Relaxed structures: BaRuO3

In BaRuO3, one Ba atom in 6 (site 2 of 2) was replaced by Sr or La. All runs used one cell of 30 atoms, in which the atoms and the lattice relaxed.

Sr substituting for Ba (site 2 of 2) in BaRuO3 (R-3m), 1 in 6, relaxed in r2SCAN:
30
Lattice="-5.7311 0.0058 0.0168 2.8705 -4.9628 -0.0208 2.8252 -1.6203 14.3207" pbc="T T T"
O -0.245 -4.773 0.092
O 1.17 -2.323 0.071
Ru -3.03 -1.541 1.048
O -2.919 -3.141 2.234
O -1.593 -0.848 2.247
O -4.277 -0.829 2.444
Ba -0.035 -3.278 2.491
Ru -2.861 -1.652 3.574
Ba 2.912 -4.992 4.681
O -1.459 -2.467 4.753
O 0.067 -5.109 4.876
O 1.589 -2.469 4.867
Ru -2.744 -1.732 6.099
O -2.682 -3.439 7.098
O -1.243 -0.944 7.121
Ba 0.118 -3.384 7.159
O -4.107 -0.95 7.3
Ru 2.997 -5.048 8.229
O 1.592 -4.227 9.373
O -1.447 -4.22 9.56
O 0.068 -1.597 9.584
Ba -2.814 -1.677 9.658
Ru 2.856 -4.948 10.741
Sr -0.039 -3.277 11.783
O 1.416 -5.659 11.926
O 2.759 -3.332 11.909
O 4.105 -5.654 12.125
Ru 2.666 -4.82 13.244
O 1.082 -3.899 14.049
Ba 5.545 -6.484 14.27

Sr substituting for Ba (site 2 of 2) in BaRuO3 (R-3m), 1 in 6, relaxed in PBEsol:
30
Lattice="-5.6769 0.0083 0.0198 2.8456 -4.916 -0.0238 2.7916 -1.6015 14.2897" pbc="T T T"
O -0.333 -4.667 0.13
O 1.055 -2.257 0.121
Ru -3.06 -1.491 1.044
O -2.916 -3.096 2.21
O -1.602 -0.821 2.221
Ba -0.048 -3.237 2.487
O -4.266 -0.799 2.482
Ru -2.834 -1.633 3.566
Ba 2.901 -4.954 4.673
O -1.416 -2.459 4.707
O 0.09 -5.069 4.886
O 1.594 -2.459 4.876
Ru -2.665 -1.745 6.091
O -2.571 -3.461 7.051
Ba 0.171 -3.383 7.127
O -1.143 -0.981 7.077
O -3.98 -0.993 7.344
Ru 3.028 -5.033 8.209
O 1.604 -4.201 9.304
O -1.398 -4.19 9.563
Ba -2.755 -1.677 9.638
O 0.097 -1.601 9.589
Ru 2.825 -4.895 10.719
Sr -0.034 -3.252 11.703
O 1.359 -5.576 11.878
O 2.687 -3.274 11.866
O 4.026 -5.57 12.146
Ru 2.57 -4.733 13.224
O 0.967 -3.805 13.967
Ba 5.427 -6.385 14.244

La substituting for Ba (site 2 of 2) in BaRuO3 (R-3m), 1 in 6, relaxed in r2SCAN:
30
Lattice="-5.7239 0.0021 -0.0266 2.8636 -4.9691 0.0699 2.9304 -1.8241 14.3702" pbc="T T T"
Ba -5.541 -0.103 0.03
O -1.083 -2.716 0.277
Ru -2.649 -1.801 1.059
O -4.092 -0.978 2.156
O -2.828 -3.295 2.381
O -1.447 -0.968 2.426
Ba 0.04 -3.393 2.643
Ru -2.884 -1.702 3.591
Ba 2.781 -4.97 4.808
O 1.422 -2.43 4.849
O -0.084 -5.07 4.866
O -1.623 -2.448 4.964
Ru -3.013 -1.604 6.112
O 4.067 -5.65 7.126
Ba -0.142 -3.262 7.215
O 1.22 -5.698 7.311
O 2.637 -3.191 7.338
Ru 2.714 -4.904 8.345
O -0.012 -1.569 9.418
O -1.632 -4.184 9.583
Ba -2.881 -1.675 9.624
O 1.406 -4.182 9.789
Ru 2.839 -5.092 10.862
O 4.261 -6.074 11.897
La 0.206 -3.333 11.983
O 1.653 -6.095 12.169
O 2.698 -3.598 12.227
Ru 3.088 -5.251 13.324
O -0.976 -4.353 14.017
O 0.456 -2.088 14.146

La substituting for Ba (site 2 of 2) in BaRuO3 (R-3m), 1 in 6, relaxed in PBEsol:
30
Lattice="-5.667 0.0051 -0.0425 2.838 -4.9105 0.0792 2.9424 -1.8074 14.3674" pbc="T T T"
Ba -5.437 -0.12 0.027
O -0.999 -2.711 0.313
Ru -2.58 -1.794 1.05
O -4.031 -0.97 2.13
O -2.768 -3.269 2.381
O -1.402 -0.958 2.427
Ba 0.057 -3.353 2.654
Ru -2.847 -1.678 3.581
Ba 2.743 -4.899 4.796
O 1.394 -2.399 4.838
O -0.089 -4.989 4.855
O -1.613 -2.404 4.981
Ru -3.016 -1.563 6.104
O 3.952 -5.543 7.066
Ba -0.173 -3.201 7.186
O 1.142 -5.594 7.344
O 2.552 -3.115 7.365
Ru 2.66 -4.827 8.345
O -0.003 -1.549 9.379
O -1.602 -4.136 9.526
Ba -2.826 -1.655 9.603
O 1.399 -4.12 9.839
Ru 2.856 -5.044 10.856
O 4.293 -6.017 11.871
La 0.279 -3.327 11.989
O 1.703 -6.032 12.188
O 2.763 -3.576 12.244
Ru 3.15 -5.22 13.329
O -0.857 -4.345 14.001
O 0.552 -2.097 14.123
